Tetragonal LaNb2Ru3 from first principles

LaNb2Ru3 was built from YNb2Ru3 (P4/mmm) by replacing Y by La.

The geometry is from r2SCAN (our DFT code, 500 eV cutoff) under symmetry constraints. Values from the hybrid HSE06 (our DFT code), PBEsol (our DFT code) and the machine-learned potential SevenNet-0 follow a separate relaxation.

Computing times, on virtual CPUs of a shared AMD EPYC server
Method | k-points | One run
r2SCAN (our DFT code) | 12×12×4 | 65 s on 1 CPU
PBEsol (our DFT code) | 12×12×4 | 33 s on 1 CPU
MS-B86bl (VASP) | 12×12×4 | not given
r2SCAN+SOC (our DFT code) | 12×12×4 | 1.7 min on 4 CPUs
HSE06 (our DFT code) | 10×10×3 | 43 s on 4 CPUs
SevenNet-0 | n/a | under 1 s on 1 CPU
One run is the wall time to compute the 6-atom cell from scratch, at fixed geometry with those k-points, plus any analysis of its bands, orbitals and charges, which differs between methods.

HSE06 tends to make a metal's bands too wide and its moments too large, so a GGA is often nearer to measurement. The density of states is a broadened average over interpolated bands, and can be 20% or more from the value at the Fermi level itself. The k-mesh alone can make changes of about 3% in the density of states, so its trend here is hardly resolved.

{"space_group": "P4/mmm (No. 123)", "abc_angstrom": [3.167, 3.167, 10.76], "angles": [90, 90, 90], "sites": [["La", "1a", 0, 0, 0], ["Nb", "2g", 0, 0, 0.3455], ["Ru", "1d", 0.5, 0.5, 0.5], ["Ru", "2h", 0.5, 0.5, 0.2199]]}

Property | r2SCAN | HSE06 | PBEsol | SevenNet-0
Formation energy (eV/atom) | −0.278 | −0.385 | −0.200 | −0.302
Volume per atom (Å³) | 17.99 | 17.80 | 17.48 | 18.04
Bulk modulus (GPa) | n/a | 174 | 168 | 167
Density of states at E_F (states/eV per atom) | 0.61 | 0.51 | 0.69 | n/a
Shear modulus (GPa) | n/a | 78 | 64 | 14
Debye temperature from elasticity (K) | n/a | 360 | 327 | 155
Highest phonon at Γ (cm⁻¹) | 267 | 292 | 256 | 198

It has no band gap in r2SCAN. It has none in HSE06 either.

At 0 K, r2SCAN finds no imaginary vibration at the zone centre.